Computed properties of Ti3Pt2CoAl3 (P-62m)

Ti3Pt2CoAl3 was modelled from Ti3Ir2NiAl3 (P-62m) by replacing Ni by Co, then replacing Ir by Pt.

We optimised the atoms and lattice with plane-wave r2SCAN in our DFT code, keeping the symmetry. We then ran PBEsol+SOC (VASP) on the result. For comparison we relaxed it with the hybrid HSE06 (our DFT code) and PBEsol (our DFT code).

Computing times, on virtual CPUs of a shared AMD EPYC server
Method | k-points | One run
r2SCAN (our DFT code) | 5×5×11 | 46 s on 1 CPU
PBEsol (our DFT code) | 5×5×11 | 29 s on 1 CPU
PBEsol+SOC (VASP) | 5×5×11 | not given
r2SCAN+rVV10 (our DFT code) | 5×5×11 | 57 s on 2 CPUs
mBEEF (VASP) | 5×5×11 | not given
HSE06 (our DFT code) | 5×5×10 | 84 s on 4 CPUs
HISS (our DFT code) | 5×5×10 | 83 s on 4 CPUs
PBEsol+DMFT (w2dynamics) | 12×6×6 | not given
One run is the wall time to compute the 9-atom cell from scratch, at fixed geometry with those k-points, plus any analysis of its bands, orbitals and charges, which differs between methods. DMFT's k-points and times are for primitive cells, which can have fewer atoms, and one run covers its bands and all the iterations of its loop.

The properties listed below are for a state with no moment on Co. HSE06 tends to make a metal's bands too wide and its moments too large, so a GGA is often nearer to measurement. The density of states is a broadened average over interpolated bands, and can be 20% or more from the value at the Fermi level itself.

Property | r2SCAN | HSE06 | PBEsol | PBEsol+SOC
Formation energy (eV/atom) | −0.818 | −0.814 | −0.786 | n/a
Volume per atom (Å³) | 15.04 | 14.91 | 14.83 | n/a
Bulk modulus (GPa) | n/a | n/a | 168 | n/a
Density of states at E_F (states/eV per atom) | 0.43 | 0.22 | 0.61 | 0.58
Highest phonon at Γ (cm⁻¹) | 366 | 390 | 365 | n/a

It has no band gap in r2SCAN, and the states at the Fermi level are mainly Ti d and Co d. It has none in HSE06 or HISS either. Dynamical mean-field theory (PBEsol+DMFT in w2dynamics; U = 7.3 eV and J = 0.88 eV on Co d; U = 3.7 eV and J = 0.57 eV on Ti d) describes the paramagnet at 600 K. Such results depend on U and J. The paramagnet is a Fermi liquid. It has a mass enhancement of 1.3 and no large unscreened d moment.

At 0 K, r2SCAN finds no imaginary vibration at the zone centre.

The crystal is hexagonal (P-62m). Its primitive cell in POSCAR format:
Ti3Pt2CoAl3
1.0
-3.4836 6.0338 0
-3.4836 -6.0338 0
0 0 3.2193
Al Ti Co Pt
3 3 1 2
Direct
0 0.257 0.5
0.257 0 0.5
0.743 0.743 0.5
0 0.6156 0
0.6156 0 0
0.3844 0.3844 0
0 0 0
0.6667 0.3333 0.5
0.3333 0.6667 0.5